Relaxed structures: SrCa2Au

In SrCa2Au, every Au atom was replaced by Cu, Ag or Cd. Each began in the structure of SrCa2Au, and the atoms and the lattice relaxed within its symmetry.

SrCa2Au (P4mm), relaxed in LDA (GPAW):
{"group": "P4mm", "cell": {"a": 3.698, "c": 9.316}, "sites": [["Au", "1b", 0.5, 0.5, 0.2024], ["Ca", "1a", 0, 0, 0.3678], ["Ca", "1b", 0.5, 0.5, 0.6694], ["Sr", "1a", 0, 0, 0.0018]]}

SrCa2Au (P4mm), relaxed in r2SCAN+SOC (our DFT code):
{"group": "P4mm", "cell": {"a": 3.791, "c": 9.72}, "sites": [["Au", "1b", 0.5, 0.5, 0.202], ["Ca", "1a", 0, 0, 0.3645], ["Ca", "1b", 0.5, 0.5, 0.6696], ["Sr", "1a", 0, 0, 0.0054]]}

SrCa2Au (P4mm), relaxed in BLYP (SIESTA):
{"group": "P4mm", "cell": {"a": 3.871, "c": 9.536}, "sites": [["Au", "1b", 0.5, 0.5, 0.2027], ["Ca", "1a", 0, 0, 0.3745], ["Ca", "1b", 0.5, 0.5, 0.6688], ["Sr", "1a", 0, 0, 0.9954]]}

SrCa2Cu (P4mm), relaxed in PBEsol (our DFT code):
{"group": "P4mm", "cell": {"a": 3.699, "c": 9.504}, "sites": [["Ca", "1a", 0, 0, 0.3665], ["Ca", "1b", 0.5, 0.5, 0.6711], ["Cu", "1b", 0.5, 0.5, 0.2007], ["Sr", "1a", 0, 0, 0.0031]]}

SrCa2Cu (P4mm), relaxed in LDA (GPAW):
{"group": "P4mm", "cell": {"a": 3.631, "c": 9.342}, "sites": [["Ca", "1a", 0, 0, 0.3662], ["Ca", "1b", 0.5, 0.5, 0.6709], ["Cu", "1b", 0.5, 0.5, 0.2012], ["Sr", "1a", 0, 0, 0.0032]]}

SrCa2Cu (P4mm), relaxed in r2SCAN+SOC (our DFT code):
{"group": "P4mm", "cell": {"a": 3.759, "c": 9.728}, "sites": [["Ca", "1a", 0, 0, 0.3648], ["Ca", "1b", 0.5, 0.5, 0.6705], ["Cu", "1b", 0.5, 0.5, 0.2013], ["Sr", "1a", 0, 0, 0.0048]]}

SrCa2Ag (P4mm), relaxed in PBEsol (our DFT code):
{"group": "P4mm", "cell": {"a": 3.797, "c": 9.562}, "sites": [["Ag", "1b", 0.5, 0.5, 0.2019], ["Ca", "1a", 0, 0, 0.3744], ["Ca", "1b", 0.5, 0.5, 0.6702], ["Sr", "1a", 0, 0, 0.9949]]}

SrCa2Ag (P4mm), relaxed in LDA (GPAW):
{"group": "P4mm", "cell": {"a": 3.731, "c": 9.385}, "sites": [["Ag", "1b", 0.5, 0.5, 0.2026], ["Ca", "1a", 0, 0, 0.3738], ["Ca", "1b", 0.5, 0.5, 0.6698], ["Sr", "1a", 0, 0, 0.9953]]}

SrCa2Ag (P4mm), relaxed in r2SCAN+SOC (our DFT code):
{"group": "P4mm", "cell": {"a": 3.854, "c": 9.798}, "sites": [["Ag", "1b", 0.5, 0.5, 0.2024], ["Ca", "1a", 0, 0, 0.3725], ["Ca", "1b", 0.5, 0.5, 0.6697], ["Sr", "1a", 0, 0, 0.9968]]}

SrCa2Cd (P4mm), relaxed in PBEsol (our DFT code):
{"group": "P4mm", "cell": {"a": 3.94, "c": 9.347}, "sites": [["Ca", "1a", 0, 0, 0.3834], ["Ca", "1b", 0.5, 0.5, 0.6678], ["Cd", "1b", 0.5, 0.5, 0.204], ["Sr", "1a", 0, 0, 0.9862]]}

SrCa2Cd (P4mm), relaxed in LDA (GPAW):
{"group": "P4mm", "cell": {"a": 3.867, "c": 9.166}, "sites": [["Ca", "1a", 0, 0, 0.3825], ["Ca", "1b", 0.5, 0.5, 0.667], ["Cd", "1b", 0.5, 0.5, 0.2052], ["Sr", "1a", 0, 0, 0.9867]]}

SrCa2Cd (P4mm), relaxed in r2SCAN+SOC (our DFT code):
{"group": "P4mm", "cell": {"a": 3.996, "c": 9.593}, "sites": [["Ca", "1a", 0, 0, 0.3811], ["Ca", "1b", 0.5, 0.5, 0.667], ["Cd", "1b", 0.5, 0.5, 0.2047], ["Sr", "1a", 0, 0, 0.9886]]}

SrCa2Cd (P4mm), relaxed in BLYP (SIESTA):
{"group": "P4mm", "cell": {"a": 4.053, "c": 9.25}, "sites": [["Ca", "1a", 0, 0, 0.3888], ["Ca", "1b", 0.5, 0.5, 0.668], ["Cd", "1b", 0.5, 0.5, 0.2052], ["Sr", "1a", 0, 0, 0.9794]]}

SrCa2Cu (P4mm), held on the lattice of SrCa2Au, relaxed in r2SCAN (our DFT code):
{"group": "P4mm", "cell": {"a": 3.801, "c": 9.708}, "sites": [["Ca", "1a", 0, 0, 0.3649], ["Ca", "1b", 0.5, 0.5, 0.6699], ["Cu", "1b", 0.5, 0.5, 0.2019], ["Sr", "1a", 0, 0, 0.0047]]}

SrCa2Cu (P4mm), held on the lattice of SrCa2Au, relaxed in PBEsol (our DFT code):
{"group": "P4mm", "cell": {"a": 3.753, "c": 9.479}, "sites": [["Ca", "1a", 0, 0, 0.3666], ["Ca", "1b", 0.5, 0.5, 0.6704], ["Cu", "1b", 0.5, 0.5, 0.2015], ["Sr", "1a", 0, 0, 0.0029]]}

SrCa2Cu (P4mm), held on the lattice of SrCa2Au, relaxed in LDA (GPAW):
{"group": "P4mm", "cell": {"a": 3.698, "c": 9.316}, "sites": [["Ca", "1a", 0, 0, 0.3661], ["Ca", "1b", 0.5, 0.5, 0.6699], ["Cu", "1b", 0.5, 0.5, 0.2023], ["Sr", "1a", 0, 0, 0.0031]]}

SrCa2Cu (P4mm), held on the lattice of SrCa2Au, relaxed in r2SCAN+SOC (our DFT code):
{"group": "P4mm", "cell": {"a": 3.791, "c": 9.72}, "sites": [["Ca", "1a", 0, 0, 0.3648], ["Ca", "1b", 0.5, 0.5, 0.6702], ["Cu", "1b", 0.5, 0.5, 0.2016], ["Sr", "1a", 0, 0, 0.0048]]}
